Relaxed structures: AuCu3

In AuCu3, one Au atom in 8 was replaced by Ni, Pd or Pt. All runs used one cell of 32 atoms, in which the atoms and the lattice relaxed.

AuCu3 (Pm-3m), relaxed in N12 (VASP):
{"group": "Pm-3m", "cell": {"a": 3.743}, "sites": [["Au", "1a", 0, 0, 0], ["Cu", "3c", 0, 0.5, 0.5]]}

Ni substituting for Au in AuCu3 (Pm-3m), 1 in 8, relaxed in r2SCAN (our DFT code):
{"group": "Pm-3m", "cell": {"a": 7.427}, "sites": [["Au", "1b", 0.5, 0.5, 0.5], ["Au", "3c", 0, 0.5, 0.5], ["Au", "3d", 0, 0, 0.5], ["Cu", "12i", 0, 0.2431, 0.2431], ["Cu", "12j", 0.2492, 0.2492, 0.5], ["Ni", "1a", 0, 0, 0]]}

Ni substituting for Au in AuCu3 (Pm-3m), 1 in 8, relaxed in PBEsol (our DFT code):
{"group": "Pm-3m", "cell": {"a": 7.387}, "sites": [["Au", "1b", 0.5, 0.5, 0.5], ["Au", "3c", 0, 0.5, 0.5], ["Au", "3d", 0, 0, 0.5], ["Cu", "12i", 0, 0.2436, 0.2436], ["Cu", "12j", 0.2492, 0.2492, 0.5], ["Ni", "1a", 0, 0, 0]]}

Ni substituting for Au in AuCu3 (Pm-3m), 1 in 8, relaxed in N12 (VASP):
{"group": "Pm-3m", "cell": {"a": 7.439}, "sites": [["Au", "1b", 0.5, 0.5, 0.5], ["Au", "3c", 0, 0.5, 0.5], ["Au", "3d", 0, 0, 0.5], ["Cu", "12i", 0, 0.2433, 0.2433], ["Cu", "12j", 0.2492, 0.2492, 0.5], ["Ni", "1a", 0, 0, 0]]}

Ni substituting for Au in AuCu3 (Pm-3m), 1 in 8, relaxed in r2SCAN+rVV10 (our DFT code):
{"group": "Pm-3m", "cell": {"a": 7.393}, "sites": [["Au", "1b", 0.5, 0.5, 0.5], ["Au", "3c", 0, 0.5, 0.5], ["Au", "3d", 0, 0, 0.5], ["Cu", "12i", 0, 0.2433, 0.2433], ["Cu", "12j", 0.2492, 0.2492, 0.5], ["Ni", "1a", 0, 0, 0]]}

Ni substituting for Au in AuCu3 (Pm-3m), 1 in 8, relaxed in HSE06 (our DFT code):
{"group": "Pm-3m", "cell": {"a": 7.502}, "sites": [["Au", "1b", 0.5, 0.5, 0.5], ["Au", "3c", 0, 0.5, 0.5], ["Au", "3d", 0, 0, 0.5], ["Cu", "12i", 0, 0.2436, 0.2436], ["Cu", "12j", 0.2491, 0.2491, 0.5], ["Ni", "1a", 0, 0, 0]]}

Ni substituting for Au in AuCu3 (Pm-3m), 1 in 8, relaxed in HISS (our DFT code):
{"group": "Pm-3m", "cell": {"a": 7.494}, "sites": [["Au", "1b", 0.5, 0.5, 0.5], ["Au", "3c", 0, 0.5, 0.5], ["Au", "3d", 0, 0, 0.5], ["Cu", "12i", 0, 0.2436, 0.2436], ["Cu", "12j", 0.2491, 0.2491, 0.5], ["Ni", "1a", 0, 0, 0]]}

Pd substituting for Au in AuCu3 (Pm-3m), 1 in 8, relaxed in r2SCAN (our DFT code):
{"group": "Pm-3m", "cell": {"a": 7.454}, "sites": [["Au", "1b", 0.5, 0.5, 0.5], ["Au", "3c", 0, 0.5, 0.5], ["Au", "3d", 0, 0, 0.5], ["Cu", "12i", 0, 0.2479, 0.2479], ["Cu", "12j", 0.2497, 0.2497, 0.5], ["Pd", "1a", 0, 0, 0]]}

Pd substituting for Au in AuCu3 (Pm-3m), 1 in 8, relaxed in PBEsol (our DFT code):
{"group": "Pm-3m", "cell": {"a": 7.413}, "sites": [["Au", "1b", 0.5, 0.5, 0.5], ["Au", "3c", 0, 0.5, 0.5], ["Au", "3d", 0, 0, 0.5], ["Cu", "12i", 0, 0.248, 0.248], ["Cu", "12j", 0.2497, 0.2497, 0.5], ["Pd", "1a", 0, 0, 0]]}

Pd substituting for Au in AuCu3 (Pm-3m), 1 in 8, relaxed in N12 (VASP):
{"group": "Pm-3m", "cell": {"a": 7.466}, "sites": [["Au", "1b", 0.5, 0.5, 0.5], ["Au", "3c", 0, 0.5, 0.5], ["Au", "3d", 0, 0, 0.5], ["Cu", "12i", 0, 0.2478, 0.2478], ["Cu", "12j", 0.2496, 0.2496, 0.5], ["Pd", "1a", 0, 0, 0]]}

Pd substituting for Au in AuCu3 (Pm-3m), 1 in 8, relaxed in r2SCAN+rVV10 (our DFT code):
{"group": "Pm-3m", "cell": {"a": 7.42}, "sites": [["Au", "1b", 0.5, 0.5, 0.5], ["Au", "3c", 0, 0.5, 0.5], ["Au", "3d", 0, 0, 0.5], ["Cu", "12i", 0, 0.2479, 0.2479], ["Cu", "12j", 0.2497, 0.2497, 0.5], ["Pd", "1a", 0, 0, 0]]}

Pd substituting for Au in AuCu3 (Pm-3m), 1 in 8, relaxed in HSE06 (our DFT code):
{"group": "Pm-3m", "cell": {"a": 7.528}, "sites": [["Au", "1b", 0.5, 0.5, 0.5], ["Au", "3c", 0, 0.5, 0.5], ["Au", "3d", 0, 0, 0.5], ["Cu", "12i", 0, 0.248, 0.248], ["Cu", "12j", 0.2496, 0.2496, 0.5], ["Pd", "1a", 0, 0, 0]]}

Pd substituting for Au in AuCu3 (Pm-3m), 1 in 8, relaxed in HISS (our DFT code):
{"group": "Pm-3m", "cell": {"a": 7.522}, "sites": [["Au", "1b", 0.5, 0.5, 0.5], ["Au", "3c", 0, 0.5, 0.5], ["Au", "3d", 0, 0, 0.5], ["Cu", "12i", 0, 0.2481, 0.2481], ["Cu", "12j", 0.2496, 0.2496, 0.5], ["Pd", "1a", 0, 0, 0]]}

Pt substituting for Au in AuCu3 (Pm-3m), 1 in 8, relaxed in r2SCAN (our DFT code):
{"group": "Pm-3m", "cell": {"a": 7.456}, "sites": [["Au", "1b", 0.5, 0.5, 0.5], ["Au", "3c", 0, 0.5, 0.5], ["Au", "3d", 0, 0, 0.5], ["Cu", "12i", 0, 0.2479, 0.2479], ["Cu", "12j", 0.2497, 0.2497, 0.5], ["Pt", "1a", 0, 0, 0]]}

Pt substituting for Au in AuCu3 (Pm-3m), 1 in 8, relaxed in PBEsol (our DFT code):
{"group": "Pm-3m", "cell": {"a": 7.416}, "sites": [["Au", "1b", 0.5, 0.5, 0.5], ["Au", "3c", 0, 0.5, 0.5], ["Au", "3d", 0, 0, 0.5], ["Cu", "12i", 0, 0.2481, 0.2481], ["Cu", "12j", 0.2498, 0.2498, 0.5], ["Pt", "1a", 0, 0, 0]]}

Pt substituting for Au in AuCu3 (Pm-3m), 1 in 8, relaxed in N12 (VASP):
{"group": "Pm-3m", "cell": {"a": 7.466}, "sites": [["Au", "1b", 0.5, 0.5, 0.5], ["Au", "3c", 0, 0.5, 0.5], ["Au", "3d", 0, 0, 0.5], ["Cu", "12i", 0, 0.2478, 0.2478], ["Cu", "12j", 0.2497, 0.2497, 0.5], ["Pt", "1a", 0, 0, 0]]}

Pt substituting for Au in AuCu3 (Pm-3m), 1 in 8, relaxed in r2SCAN+rVV10 (our DFT code):
{"group": "Pm-3m", "cell": {"a": 7.422}, "sites": [["Au", "1b", 0.5, 0.5, 0.5], ["Au", "3c", 0, 0.5, 0.5], ["Au", "3d", 0, 0, 0.5], ["Cu", "12i", 0, 0.2481, 0.2481], ["Cu", "12j", 0.2498, 0.2498, 0.5], ["Pt", "1a", 0, 0, 0]]}

Pt substituting for Au in AuCu3 (Pm-3m), 1 in 8, relaxed in HSE06 (our DFT code):
{"group": "Pm-3m", "cell": {"a": 7.528}, "sites": [["Au", "1b", 0.5, 0.5, 0.5], ["Au", "3c", 0, 0.5, 0.5], ["Au", "3d", 0, 0, 0.5], ["Cu", "12i", 0, 0.2477, 0.2477], ["Cu", "12j", 0.2497, 0.2497, 0.5], ["Pt", "1a", 0, 0, 0]]}

Pt substituting for Au in AuCu3 (Pm-3m), 1 in 8, relaxed in HISS (our DFT code):
{"group": "Pm-3m", "cell": {"a": 7.52}, "sites": [["Au", "1b", 0.5, 0.5, 0.5], ["Au", "3c", 0, 0.5, 0.5], ["Au", "3d", 0, 0, 0.5], ["Cu", "12i", 0, 0.2476, 0.2476], ["Cu", "12j", 0.2496, 0.2496, 0.5], ["Pt", "1a", 0, 0, 0]]}
